Relaxed structures: W3MoSe4Te4

A uniaxial stress strained W3MoSe4Te4 along [001]. Positive strain is tensile. Indices refer to the conventional cell of the ordered crystal (Pmm2). The atoms and the rest of the lattice relaxed, so that the only stress is the imposed one.

W3MoSe4Te4 (Pmm2), relaxed in PBE+D3(BJ) (VASP):
{"group": "Pmm2", "cell": {"a": 3.394, "b": 13.398, "c": 5.864}, "sites": [["Mo", "1a", 0, 0, 0.3099], ["Se", "2g", 0, 0.3745, 0.3425], ["Se", "2h", 0.5, 0.1251, 0.1577], ["Te", "2g", 0, 0.1364, 0.6518], ["Te", "2h", 0.5, 0.3631, 0.8475], ["W", "1b", 0, 0.5, 0.6666], ["W", "1c", 0.5, 0, 0.8345], ["W", "1d", 0.5, 0.5, 0.19]]}

W3MoSe4Te4 (Pmm2), -1% uniaxial strain along [001], relaxed in PBE+D3(BJ) (VASP):
{"group": "Pmm2", "cell": {"a": 3.399, "b": 13.43, "c": 5.806}, "sites": [["Mo", "1a", 0, 0, 0.3103], ["Se", "2g", 0, 0.3747, 0.342], ["Se", "2h", 0.5, 0.125, 0.1583], ["Te", "2g", 0, 0.1367, 0.6523], ["Te", "2h", 0.5, 0.3627, 0.8469], ["W", "1b", 0, 0.5, 0.6678], ["W", "1c", 0.5, 0, 0.8333], ["W", "1d", 0.5, 0.5, 0.1896]]}

W3MoSe4Te4 (Pmm2), +1% uniaxial strain along [001], relaxed in PBE+D3(BJ) (VASP):
{"group": "Pmm2", "cell": {"a": 3.389, "b": 13.365, "c": 5.923}, "sites": [["Mo", "1a", 0, 0, 0.3095], ["Se", "2g", 0, 0.3744, 0.343], ["Se", "2h", 0.5, 0.1252, 0.1572], ["Te", "2g", 0, 0.1361, 0.6513], ["Te", "2h", 0.5, 0.3634, 0.8481], ["W", "1b", 0, 0.5, 0.6654], ["W", "1c", 0.5, 0, 0.8356], ["W", "1d", 0.5, 0.5, 0.1905]]}

W3MoSe4Te4 (Pmm2), +2% uniaxial strain along [001], relaxed in PBE+D3(BJ) (VASP):
{"group": "Pmm2", "cell": {"a": 3.384, "b": 13.333, "c": 5.981}, "sites": [["Mo", "1a", 0, 0, 0.3092], ["Se", "2g", 0, 0.3743, 0.3434], ["Se", "2h", 0.5, 0.1253, 0.1567], ["Te", "2g", 0, 0.1358, 0.6509], ["Te", "2h", 0.5, 0.3638, 0.8485], ["W", "1b", 0, 0.5, 0.6643], ["W", "1c", 0.5, 0, 0.8367], ["W", "1d", 0.5, 0.5, 0.1908]]}

W3MoSe4Te4 (Pmm2), +2% uniaxial strain along [001], other dimensions held, relaxed in PBE+D3(BJ) (VASP):
{"group": "Pmm2", "cell": {"a": 3.394, "b": 13.398, "c": 5.981}, "sites": [["Mo", "1a", 0, 0, 0.3091], ["Se", "2g", 0, 0.3751, 0.3435], ["Se", "2h", 0.5, 0.1246, 0.1566], ["Te", "2g", 0, 0.1352, 0.651], ["Te", "2h", 0.5, 0.3644, 0.8485], ["W", "1b", 0, 0.5, 0.6646], ["W", "1c", 0.5, 0, 0.8363], ["W", "1d", 0.5, 0.5, 0.1909]]}
